Orthorhombic LaZn3 from first principles

This crystal was built from LaAl3 (Pmmn) by replacing Al by Zn.

The geometry is from r2SCAN (500 eV cutoff) under symmetry constraints. Values from the hybrid HSE06 and PBEsol follow a separate relaxation.

Computing times, on virtual CPUs of a shared AMD EPYC server
Method | k-points | One run
r2SCAN | 8×6×6 | 76 s on 1 CPU
PBEsol | 8×6×6 | 56 s on 1 CPU
r2SCAN+SOC | 8×6×6 | 80 s on 2 CPUs
HSE06 | 7×5×5 | 86 s on 4 CPUs
HSE12s | 7×5×5 | 2.1 min on 4 CPUs
One run is the wall time to compute the 8-atom cell from scratch, at fixed geometry with those k-points, plus any analysis of its bands, orbitals and charges, which differs between methods.

The resistivity is only the part that phonons cause in a perfect, ordered crystal, by the Boltzmann equation with harmonic phonons and no thermal expansion. In tests, half of 74 compounds measured 1.1 to 2 times r2SCAN's value, or 1.2 to 2.1 times PBEsol's, in part from their defects. A quarter measured more, carbides often several times as much, and a few about a third less than was computed. The mean over directions is the inverse of the mean conductivity, and is near a polycrystal's value. HSE06 tends to make a metal's bands too wide and its moments too large, so a GGA is often nearer to measurement. The density of states is a broadened average over interpolated bands, and can be 20% or more from the value at the Fermi level itself.

The crystal is orthorhombic (Pmmn). Its primitive cell in fractional coordinates:
a, b, c = 4.28, 6.503, 5.971 Å; α, β, γ = 90°, 90°, 90°
Zn 0 0.5 0.3173
Zn 0.5 0 0.6827
Zn 0 0.784 0.6268
Zn 0.5 0.716 0.3732
Zn 0 0.216 0.6268
Zn 0.5 0.284 0.3732
La 0 0 0.1137
La 0.5 0.5 0.8863

Property | r2SCAN | HSE06 | PBEsol
Formation energy (eV/atom) | −0.338 | −0.325 | −0.288
Volume per atom (Å³) | 20.77 | 21.43 | 20.04
Resistivity from phonons at 300 K (mean over directions), in μΩ cm | 50.4 | n/a | 46.3
Bulk modulus (GPa) | n/a | n/a | 69
Density of states at E_F (states/eV per atom) | 0.66 | 0.57 | 0.70

It has no band gap in r2SCAN, and the states at the Fermi level are mainly La d and Zn p. It has none in HSE06 or HSE12s either. The machine-learned potential PET-OMAD-S has no result, as it relaxes the crystal to another structure.

At 0 K, r2SCAN finds no imaginary vibration in a supercell of 96 atoms.